Relaxed structures: Ca3FeN3

Biaxial strain was applied to Ca3FeN3 in the (0001) plane. Positive strain is tensile. Indices refer to the conventional cell of the ordered crystal (P63/m). The atoms and the rest of the lattice relaxed, so that the only stress is the imposed one.

Ca3FeN3 (P63/m), -0.5% biaxial strain in the (0001) plane, spin-polarized, relaxed in PBEsol (VASP):
{"group": "P6_3/m", "cell": {"a": 7.071, "c": 4.944}, "sites": [["Ca", "6h", 0.0864, 0.7257, 0.75], ["Fe", "2c", "1/3", "2/3", 0.25], ["N", "6h", 0.1022, 0.6957, 0.25]]}

Ca3FeN3 (P63/m), +0.5% biaxial strain in the (0001) plane, spin-polarized, relaxed in PBEsol (VASP):
{"group": "P6_3/m", "cell": {"a": 7.142, "c": 4.92}, "sites": [["Ca", "6h", 0.0852, 0.7242, 0.75], ["Fe", "2c", "1/3", "2/3", 0.25], ["N", "6h", 0.1043, 0.6957, 0.25]]}

Ca3FeN3 (P63/m), +1% biaxial strain in the (0001) plane, spin-polarized, relaxed in PBEsol (VASP):
{"group": "P6_3/m", "cell": {"a": 7.178, "c": 4.907}, "sites": [["Ca", "6h", 0.0845, 0.7232, 0.75], ["Fe", "2c", "1/3", "2/3", 0.25], ["N", "6h", 0.1053, 0.6957, 0.25]]}

Ca3FeN3 (P63/m), +1% biaxial strain in the (0001) plane, other dimensions held, spin-polarized, relaxed in PBEsol (VASP):
{"group": "P6_3/m", "cell": {"a": 7.178, "c": 4.931}, "sites": [["Ca", "6h", 0.0845, 0.7232, 0.75], ["Fe", "2c", "1/3", "2/3", 0.25], ["N", "6h", 0.1052, 0.6957, 0.25]]}
